Monoclinic Sr2LaCo3O7 from first principles

The starting structure is that of Ba2EuCu3O7 (Pmmm), with Cu replaced by Co, Ba replaced by Sr, and Eu replaced by La.

Method
VASP relaxed the atoms and the lattice in PBE+U, with PBE PAW potentials (O, Co, Sr_sv, La), a 520 eV cutoff, Gaussian smearing of 0.05 eV, U = 3.32 eV on Co d and 6×6×2 k-points along the computed cell's own vectors. r2SCAN was run once at that geometry, with no U, from the same starting spins. The spins are collinear and spin–orbit coupling is left out, so no moment has an orbital part. An atom's moment is the part within a sphere round it, so the atoms' moments needn't add up to the cell's. In a test, such moments on V to Ni lay typically 0.2 to 0.4 μB from measured ordered moments. In a test, a search of spin orders like the one below ended with antiparallel spins for three in four known antiferromagnets, and with parallel ones for seven in eight ferromagnets.

Computing times, on virtual CPUs of a shared Intel Xeon server
Method | k-points | Work | Runs | Total CPU time
PBE+U (VASP) | 6×6×2 | 1 cell of 13 atoms, relaxed | 39 | 35 h
r2SCAN (VASP) | 6×6×2 | 1 cell of 13 atoms, fixed geometry | 1 | 2.4 h
A total includes any relaxation, mostly from another method's geometry, and further runs for band edges, spin states, other properties or references, whose cells and meshes can differ.

In a metal, r2SCAN tends to overstate moments. The PBE+U formation energy is against the pure elements, each relaxed by the same method but with no U on Co. It includes the fitted corrections of Wang et al. (2021) that the Materials Project uses: −0.687 eV for each O and −1.638 eV for each Co. In a test on known compounds, such values lay typically 0.05 eV per atom from measured enthalpies, and over 0.18 in one case of ten. It doesn't show whether the crystal is stable against other compounds.

Structure
The crystal is monoclinic, P2 (No. 3), with a = 3.990 Å, b = 3.852 Å, c = 11.524 Å, β = 90.4°. These and the sites are of the conventional cell, and the computed one has 13 atoms.

Element | Site | Position | Spin moment in PBE+U (μB) | Spin moment in r2SCAN (μB)
O | 2e | 0.5002, 0.4967, 0.1395 | 0.04 | 0.07
O | 2e | 0.0057, 0.4640, 0.3409 | 0.10 | 0.16
O | 2e | 0.0017, 0.9923, 0.1348 | 0.05 | 0.09
O | 1d | 1/2, 0.5753, 1/2 | 0.02 | 0.05
Co | 2e | 0.0058, 0.4971, 0.1657 | 2.54 | 2.47
Co | 1b | 0, 0.5119, 1/2 | 2.36 | 2.25
Sr | 2e | 0.5136, 0.0041, 0.3216 | 0.00 | 0.00
La | 1c | 1/2, 0.9962, 0 | 0.01 | 0.00

Results
Property | Method and value
Net spin moment of the 13-atom cell | PBE+U gives 8.00 μB, r2SCAN gives 8.00 μB
Formation energy | PBE+U gives −2.335 eV/atom
Volume | PBE+U gives 13.62 Å³ per atom

In PBE+U the state given has parallel spins, and no gap or one of under 0.1 eV. Its spins started with sizes of 4 μB on Co. The crystal was first relaxed from a start with parallel spins, and two other patterns of signs were then tried at that geometry. The first state was taken further. The nearest other had antiparallel spins that cancel, and lay 5 meV per atom of Co above it. So small a difference leaves the true order open. While the symmetry was kept, the lowest of these states had partly filled d levels and no gap. So it was relaxed again with no symmetry, which lets the d orbitals fill otherwise. That lowered it by 12 meV per atom, and gave the structure and values here. The orders weren't compared again. Any distortions of under 0.02 Å were then averaged out. The crystal started in the space group Pmmm and ended in P2. That change may belong to this one state at 0 K, and need not be seen in a sample.